Tetragonal SrAgLaIn from first principles

SrAgLaIn was modelled from SrMgLaIn (P4mm) by replacing Mg by Ag.

Method
We optimised the atoms and lattice with plane-wave r2SCAN in our DFT code, keeping the symmetry. For comparison we relaxed it with the hybrid HSE06 (our DFT code).

Computing times, on virtual CPUs of a shared AMD EPYC server
Method | k-points | One run
r2SCAN (our DFT code) | 9×9×5 | 35 s on 1 CPU
r2SCAN (VASP) | 9×9×5 | not given
SCAN+rVV10 (VASP) | 9×9×5 | not given
LAK (VASP) | 9×9×5 | not given
HSE06 (our DFT code) | 7×7×4 | 87 s on 2 CPUs
One run is the wall time to compute the 4-atom cell from scratch, at fixed geometry with those k-points, plus any analysis of its bands, orbitals and charges, which differs between methods.

The plasma energy is the unscreened one, from the bands' slopes on the Fermi surface, which was sampled on a fine grid of its own, and not on the k-mesh. It is not the plasmon's energy, which is shifted by transitions between bands. Among metals that have been measured, Drude fits to optical data mostly come within 10% of such values for simple and noble metals. They are up to about 40% lower for transition metals and their compounds, and lower still for strongly correlated ones. The mean over directions is a root mean square, and can be far from the value in any one direction: here the values in the basal plane and along c differ by a factor of up to 1.7. The product ρλ of resistivity and mean free path follows from the Fermi surface alone, which was sampled on a fine grid of its own, and not on the k-mesh. It assumes one mean free path λ for all electrons, and gives neither ρ nor λ by itself. The smaller it is, the less resistivity a thin film's or wire's surfaces add. As a guide to real films it is rough: among metals that have been measured, fits to resistivity against thickness match it for some, and are larger for most, at times tenfold. The mean over directions is a harmonic one, and can be far from the value in any one direction: here the values in the basal plane and along c differ by a factor of up to 2.9. HSE06 tends to make a metal's bands too wide and its moments too large, so a GGA is often nearer to measurement.

Structure
The crystal is tetragonal (P4mm). Its primitive cell in POSCAR format:
SrAgLaIn
1.0
3.8721 0 0
0 3.8721 0
0 0 8.1199
Ag Sr In La
1 1 1 1
Direct
0.5 0.5 0.7312
0 0 0.9838
0.5 0.5 0.2573
0 0 0.5057

Properties
Property | Method and value
Formation energy (eV/atom) | r2SCAN gives −0.423, HSE06 gives −0.402
Volume per atom (Å³) | r2SCAN gives 30.44, HSE06 gives 30.96
Drude plasma energy (mean over directions), in eV | r2SCAN gives 3.12
Resistivity times mean free path, ρλ (mean over directions), in 10⁻¹⁶ Ω m² | r2SCAN gives 20.0

It has no band gap in r2SCAN. It has none in HSE06 either.

Stability
At 0 K, PBEsol in our DFT code finds an imaginary vibration in a supercell of 288 atoms, which may only come from too few k-points, though HSE06 finds no imaginary vibration at the zone centre.